Lu2OSeF2 (R-3m)

This crystal was modelled from La2OSeF2 (R-3m) by replacing La by Lu.

How was it computed?
Our DFT code relaxed the cell in HSE06, with our DFT code's soft PAW datasets, plane waves to 420 eV, Gaussian smearing of 0.02 eV, and energies, forces and stresses corrected to twice the k-points along each axis by r2SCAN's change. That geometry also served for MS1 (VASP). A copy was also relaxed with r2SCAN (our DFT code) and the machine-learned potential SevenNet-l3i5.

Computing times, on virtual CPUs of a shared AMD EPYC server
Method | k-points | One run
HSE06 (our DFT code) | 4×4×4 | 74 s on 2 CPUs
r2SCAN (our DFT code) | 7×7×7 | 78 s on 1 CPU
MS1 (VASP) | 7×7×7 | not given
r2SCAN+rVV10 (our DFT code) | 7×7×7 | 53 s on 1 CPU
SevenNet-l3i5 | n/a | 1.6 s on 1 CPU
One run is the wall time to compute the 12-atom cell from scratch, at fixed geometry with those k-points, plus any analysis of its bands, orbitals and charges, which differs between methods. Semilocal runs correct the energies, forces and stresses of HSE06 (our DFT code) for a coarse k-mesh, and a single run's time leaves them out.

MS1 is a meta-GGA “made simple”, with one fitted parameter. MS1 typically makes a semiconductor's gap 0.6 eV too narrow. The HSE06 k-mesh is coarse, which can put its gap about 0.05 eV off.

Where are the atoms?
The crystal is trigonal (R-3m). Its primitive cell in POSCAR format:
Lu2OSeF2
1.0
3.8442 0 0
-1.9221 -3.3292 0
0 2.2194 -13.9751
O F Se Lu
2 4 2 4
Direct
0.8135 0.627 0.4404
0.1865 0.373 0.5596
0.9633 0.9267 0.89
0.0367 0.0733 0.11
0.6528 0.3056 0.9584
0.3472 0.6944 0.0416
0.5787 0.1574 0.7362
0.4213 0.8426 0.2638
0.8659 0.7318 0.5977
0.1341 0.2682 0.4023
0.7066 0.4132 0.1198
0.2934 0.5868 0.8802

What does the calculation predict?
Property | Method and value
Band gap (eV) | HSE06 gives 3.78, r2SCAN gives 3.15, MS1 gives 3.16
Formation energy (eV/atom) | HSE06 gives −3.460, r2SCAN gives −3.602, SevenNet-l3i5 gives −3.374
Volume per atom (Å³) | HSE06 gives 14.90, r2SCAN gives 14.75, SevenNet-l3i5 gives 14.84
Bulk modulus (GPa) | SevenNet-l3i5 gives 115
Harmonic-mean electron mass (m_e) | r2SCAN gives 1.137
Harmonic-mean hole mass (m_e) | r2SCAN gives 0.64

What is known of its stability?
At 0 K, HSE06 finds no imaginary vibration at the zone centre.